Relaxed structures: Pb4Sn4Se2Te3S3

In Pb4Sn4Se2Te3S3, every Sn atom was replaced by Zn, Cd or Hg. Each began in the structure of Pb4Sn4Se2Te3S3, and the atoms and the lattice relaxed within its symmetry.

Pb4Sn4Se2Te3S3 (Pm), relaxed in r2SCAN (VASP) (doubtful: the result may have an error that comes from the set-up or the analysis):
{"group": "Pm", "cell": {"a": 7.554, "b": 4.339, "c": 15.19, "beta": 98.97}, "sites": [["Pb", "1a", 0.1435, 0, 0.361], ["Pb", "1a", 0.9004, 0, 0.6125], ["Pb", "1b", 0.3477, 0.5, 0.6266], ["Pb", "1b", 0.6034, 0.5, 0.366], ["S", "1b", 0.0141, 0.5, 0.5161], ["S", "1b", 0.2656, 0.5, 0.2666], ["S", "1b", 0.5037, 0.5, 0.0239], ["Se", "1a", 0.2572, 0, 0.7593], ["Se", "1b", 0.7517, 0.5, 0.7674], ["Sn", "1a", 0.3832, 0, 0.1127], ["Sn", "1a", 0.6177, 0, 0.8619], ["Sn", "1b", 0.1052, 0.5, 0.8635], ["Sn", "1b", 0.8369, 0.5, 0.1089], ["Te", "1a", 0.0022, 0, 0.996], ["Te", "1a", 0.5101, 0, 0.5107], ["Te", "1a", 0.7574, 0, 0.2467]]}

Pb4Hg4Se2Te3S3 (Pm), unstable to distortion according to a learned potential, relaxed in r2SCAN (VASP) (doubtful: the result may have an error that comes from the set-up or the analysis):
{"group": "Pm", "cell": {"a": 7.552, "b": 4.233, "c": 14.612, "beta": 99.54}, "sites": [["Hg", "1a", 0.4085, 0, 0.0994], ["Hg", "1a", 0.6056, 0, 0.8727], ["Hg", "1b", 0.0894, 0.5, 0.8622], ["Hg", "1b", 0.8554, 0.5, 0.094], ["Pb", "1a", 0.1303, 0, 0.3705], ["Pb", "1a", 0.888, 0, 0.6321], ["Pb", "1b", 0.343, 0.5, 0.6398], ["Pb", "1b", 0.596, 0.5, 0.3631], ["S", "1b", 0.01, 0.5, 0.5268], ["S", "1b", 0.2554, 0.5, 0.2739], ["S", "1b", 0.5475, 0.5, 0.9825], ["Se", "1a", 0.2421, 0, 0.7725], ["Se", "1b", 0.7431, 0.5, 0.7709], ["Te", "1a", 0.0619, 0, 0.0121], ["Te", "1a", 0.4937, 0, 0.5089], ["Te", "1a", 0.7303, 0, 0.2186]]}

Pb4Zn4Se2Te3S3 (Pm), held on the lattice of Pb4Sn4Se2Te3S3, relaxed in PBEsol (VASP) (doubtful: the result may have an error that comes from the set-up or the analysis):
{"group": "Pm", "cell": {"a": 7.506, "b": 4.295, "c": 14.581, "beta": 99.38}, "sites": [["Pb", "1a", 0.2078, 0, 0.3369], ["Pb", "1a", 0.9324, 0, 0.6258], ["Pb", "1b", 0.3797, 0.5, 0.6466], ["Pb", "1b", 0.6924, 0.5, 0.3864], ["S", "1b", 0.0448, 0.5, 0.5275], ["S", "1b", 0.3586, 0.5, 0.2597], ["S", "1b", 0.5266, 0.5, 0.0002], ["Se", "1a", 0.309, 0, 0.7836], ["Se", "1b", 0.7895, 0.5, 0.7867], ["Te", "1a", 0.0358, 0, 0.0225], ["Te", "1a", 0.5374, 0, 0.5155], ["Te", "1a", 0.7819, 0, 0.2322], ["Zn", "1a", 0.3485, 0, 0.9591], ["Zn", "1a", 0.6299, 0, 0.7923], ["Zn", "1b", 0.5831, 0.5, 0.1596], ["Zn", "1b", 0.8426, 0.5, 0.9654]]}
